Relaxed structures: ZrTiSe4

The amount of Al in a sheet of strained ZrTiSe4 was varied, by putting it in place of one Ti atom in cells of 36 and 24 atoms. In each cell the atoms relaxed at a fixed lattice.

A sheet of ZrTiSe4, under +0.5% of biaxial strain in its plane, relaxed in PBEsol (VASP):
6
Lattice="6.2859 0 0 0 3.6262 0 0 0 16.2083" pbc="T T F"
Se 2.014 0 6.52
Se 5.316 1.813 6.573
Ti 0 0 8.104
Zr 3.143 1.813 8.104
Se 0.97 1.813 9.636
Se 4.272 0 9.688

Al substituting for Ti in a sheet of ZrTiSe4, under +0.5% of biaxial strain in its plane, 16.7% Al, relaxed in PBEsol (VASP):
36
Lattice="-6.2859 10.8785 0 -6.2859 -10.8785 0 0 0 16.2083" pbc="T T F"
Se -4.273 -7.237 6.512
Se -4.273 -3.622 6.528
Se -10.542 0 6.497
Se -4.264 0 6.532
Se -4.273 3.622 6.528
Se -4.273 7.237 6.512
Se -7.262 -9.039 6.58
Se -7.258 -5.426 6.568
Se -7.244 -1.812 6.569
Se -7.244 1.812 6.569
Se -7.258 5.426 6.568
Se -7.262 9.039 6.58
Ti -6.286 -7.251 8.104
Zr -3.143 -5.439 8.104
Ti -6.286 -3.62 8.104
Zr -9.449 -1.809 8.087
Zr -3.123 -1.809 8.121
Ti -6.286 0 8.104
Al 0 0 8.104
Zr -9.449 1.809 8.087
Zr -3.123 1.809 8.121
Ti -6.286 3.62 8.104
Zr -3.143 5.439 8.104
Ti -6.286 7.251 8.104
Se -5.31 -9.039 9.628
Se -5.314 -5.426 9.64
Se -5.328 -1.812 9.639
Se -5.328 1.812 9.639
Se -5.314 5.426 9.64
Se -5.31 9.039 9.628
Se -8.299 -7.237 9.697
Se -8.299 -3.622 9.68
Se -8.308 0 9.676
Se -2.03 0 9.711
Se -8.299 3.622 9.68
Se -8.299 7.237 9.697

Al substituting for Ti in a sheet of ZrTiSe4, under +0.5% of biaxial strain in its plane, 25% Al, relaxed in PBEsol (VASP):
24
Lattice="-6.2859 7.2523 0 -6.2859 -7.2523 0 0 0 16.2083" pbc="T T F"
Se -4.273 -3.597 6.52
Se -10.536 0 6.481
Se -4.261 0 6.538
Se -4.273 3.597 6.52
Se -7.265 -5.42 6.582
Se -7.239 -1.803 6.562
Se -7.239 1.803 6.562
Se -7.265 5.42 6.582
Ti -6.286 -3.605 8.104
Zr -9.462 -1.811 8.078
Zr -3.11 -1.811 8.13
Ti -6.286 0 8.104
Al 0 0 8.104
Zr -9.462 1.811 8.078
Zr -3.11 1.811 8.13
Ti -6.286 3.605 8.104
Se -5.307 -5.42 9.627
Se -5.333 -1.803 9.646
Se -5.333 1.803 9.646
Se -5.307 5.42 9.627
Se -8.299 -3.597 9.688
Se -8.311 0 9.671
Se -2.036 0 9.727
Se -8.299 3.597 9.688
